Relaxed structures: ZrO2

Films of ZrO2 with (100) faces were cut to different thicknesses. Each has the bulk's composition, and bare surfaces. The in-plane lattice was held at the bulk's, and all atoms relaxed.

The (100) surface of ZrO2 (P42/nmc), 3.6 Å film, relaxed in PBE (GPAW):
6
Lattice="3.6109 0 0 0 5.2663 0 0 0 14.8114" pbc="T T F"
O 0 1.408 6.464
O 0 3.858 6.464
Zr 1.805 2.633 6.946
Zr 0 0 7.866
O 1.805 1.225 8.348
O 1.805 4.041 8.348

The (100) surface of ZrO2 (P42/nmc), 5.4 Å film, relaxed in PBE (GPAW):
9
Lattice="3.6109 0 0 0 5.2663 0 0 0 16.6228" pbc="T T F"
O 0 1.635 6.316
O 0 4.102 6.582
Zr 1.805 2.62 6.662
O 1.805 1.239 8.311
O 1.805 3.831 8.311
Zr 0 5.141 8.311
Zr 1.805 2.62 9.961
O 0 4.102 10.041
O 0 1.635 10.307

The (100) surface of ZrO2 (P42/nmc), 7.2 Å film, relaxed in PBE (GPAW):
12
Lattice="3.6109 0 0 0 5.2663 0 0 0 18.4341" pbc="T T F"
O 0 0.943 6.373
O 0 3.391 6.425
Zr 1.805 2.088 6.801
Zr 0 4.772 7.869
O 1.805 0.626 8.166
O 1.805 3.372 8.361
O 0 4.528 10.073
O 0 2.007 10.269
Zr 1.805 3.128 10.565
Zr 0 0.545 11.633
O 1.805 4.509 12.009
O 1.805 1.69 12.061

The (100) surface of ZrO2 (P42/nmc), 9.1 Å film, relaxed in PBE (GPAW):
15
Lattice="3.6109 0 0 0 5.2663 0 0 0 20.2455" pbc="T T F"
O 0 1.403 6.437
O 0 3.891 6.504
Zr 1.805 2.531 6.749
Zr 0 5.213 8.074
O 1.805 1.155 8.273
O 1.805 3.825 8.303
O 0 1.944 10.123
Zr 1.805 2.825 10.123
O 0 4.551 10.123
O 1.805 3.825 11.943
O 1.805 1.155 11.973
Zr 0 5.213 12.171
Zr 1.805 2.531 13.497
O 0 3.891 13.741
O 0 1.403 13.809
